Orthorhombic GdSeO3Cl from first principles

The starting structure is Materials Project mp-556551.

VASP relaxed the atoms and the lattice in PBE+U, with PBE PAW potentials (O, Cl, Se, Gd), a 520 eV cutoff, Gaussian smearing of 0.05 eV, U = 6 eV on Gd f and 3×3×3 k-points along the computed cell's own vectors. The spins are collinear and spin–orbit coupling is left out, so no moment has an orbital part. An atom's moment is the part within a sphere round it, so the atoms' moments needn't add up to the cell's. In a test, a search of spin orders like the one below ended with antiparallel spins for three in four known antiferromagnets, and with parallel ones for seven in eight ferromagnets.

Computing times, on virtual CPUs of a shared Intel Xeon server
Method | k-points | Work | Runs | Total CPU time
PBE+U (VASP) | 3×3×3 | 1 cell of 24 atoms, relaxed | 4 | 5.4 h
A total includes any relaxation, mostly from another method's geometry, and further runs for band edges, spin states, other properties or references, whose cells and meshes can differ.

The PBE+U formation energy is against the pure elements, each relaxed by the same method. It includes the fitted corrections of Wang et al. (2021) that the Materials Project uses: −0.687 eV for each O and −0.614 eV for each Cl. In a test on known compounds, such values lay typically 0.05 eV per atom from measured enthalpies, and over 0.18 in one case of ten. It doesn't show whether the crystal is stable against other compounds.

The crystal is orthorhombic (Pnma). Its 24-atom cell in POSCAR format:
GdSeO3Cl
1.0
7.5102 0 0
0 7.132 0
0 0 8.9414
O Cl Se Gd
12 4 4 4
Direct
0.6391 0.9258 0.0694
0.1391 0.9258 0.4306
0.7489 0.75 0.3195
0.1391 0.5742 0.4306
0.2489 0.75 0.1805
0.3609 0.4258 0.9306
0.3609 0.0742 0.9306
0.8609 0.0742 0.5694
0.8609 0.4258 0.5694
0.2511 0.25 0.6805
0.7511 0.25 0.8195
0.6391 0.5742 0.0694
0.5639 0.75 0.683
0.9361 0.25 0.183
0.0639 0.75 0.817
0.4361 0.25 0.317
0.2843 0.75 0.3682
0.7843 0.75 0.1318
0.2157 0.25 0.8682
0.7157 0.25 0.6318
0.1055 0.25 0.4594
0.3945 0.75 0.9594
0.8945 0.75 0.5406
0.6055 0.25 0.0406

Spin moments in μB, in the same order of atoms:
PBE+U: −0.01 −0.01 −0.01 −0.01 −0.01 −0.01 −0.01 −0.01 −0.01 −0.01 −0.01 −0.01 −0.01 −0.01 −0.01 −0.01 0.00 0.00 0.00 0.00 6.84 6.84 6.84 6.84

Net spin moment of the 24-atom cell: PBE+U gives 28.00 μB
Formation energy: PBE+U gives −2.464 eV/atom
Volume: PBE+U gives 19.96 Å³ per atom

In PBE+U the state given has parallel spins, and a gap at the computed k-points. Its spins started with sizes of 7 μB on Gd. The crystal was first relaxed from a start with parallel spins, and two other patterns of signs were then tried at that geometry. The first state is the one given. The nearest other had antiparallel spins that cancel, and lay within 1 meV per atom of Gd of it, above or below. So small a difference leaves the true order open. The relaxation kept the symmetry of the atoms and their starting spins. Any distortions of under 0.02 Å were then averaged out.